Crystal record: Ag4Zn2SnGeO8 (P-1)

This crystal was built from Ag2ZnSnO4 (C2/m; itself made from CuAlO2 by substitution) by replacing 50% of the Sn by Ge in an ordered pattern.

Structure relaxed by PBE in the program VASP. Also run on that structure: the hybrid HSE06@PBE (GPAW) and r2SCAN (VASP). Relaxed separately: the machine-learned potential MACE-MPA-0.

Computing times, on virtual CPUs of a shared server
Method | k-points | One run
PBE (VASP) | 5×5×4 | not given
r2SCAN (VASP) | 5×5×4 | not given
HSE06@PBE (GPAW) | 3×3×2 | 7.3 min on 6 CPUs
MACE-MPA-0 | n/a | under 1 s on 1 CPU
One run is the wall time to compute the 16-atom cell from scratch, at fixed geometry with those k-points, plus any analysis of its bands, orbitals and charges, which differs between methods.

data_Ag4Zn2SnGeO8
_symmetry_space_group_name_H-M 'P-1'
_symmetry_Int_Tables_number 2
_cell_length_a 6.238
_cell_length_b 6.291
_cell_length_c 6.526
_cell_angle_alpha 76.56
_cell_angle_beta 76.21
_cell_angle_gamma 60.3
loop_
_atom_site_label
_atom_site_fract_x
_atom_site_fract_y
_atom_site_fract_z
O1 0.3095 0.8248 0.1691
O2 0.2191 0.1751 0.829
O3 0.8082 0.3041 0.1608
O4 0.3228 0.2755 0.1553
Zn1 0.5 0.5 0
Zn2 0 0.5 0
Ag1 0.7498 0.2452 0.4947
Ag2 0.263 0.2351 0.4903
Ge1 0.5 0 0
Sn1 0 0 0

Zn has 6 O at 2.08 to 2.20 Å; Sn has 6 O at 2.06 to 2.13 Å; Ge has 6 O at 1.91 to 1.99 Å.

At 0 K, MACE-MPA-0 finds no imaginary vibration at the zone centre. Its PBE energy of mixing from Ag2ZnSnO4 and Ag2ZnGeO4 in the C2/m structure is +4 meV/atom.

Property | Method and value
Band gap (eV) | PBE gives 0.17, HSE06@PBE gives 1.36, r2SCAN gives 0.53
Formation energy (eV/atom) | PBE gives −1.023, MACE-MPA-0 gives −1.151
Volume per atom (Å³) | PBE gives 13.38, MACE-MPA-0 gives 13.51
Bulk modulus (GPa) | MACE-MPA-0 gives 111

The PBE gap is so narrow that the bands may be crossed or inverted.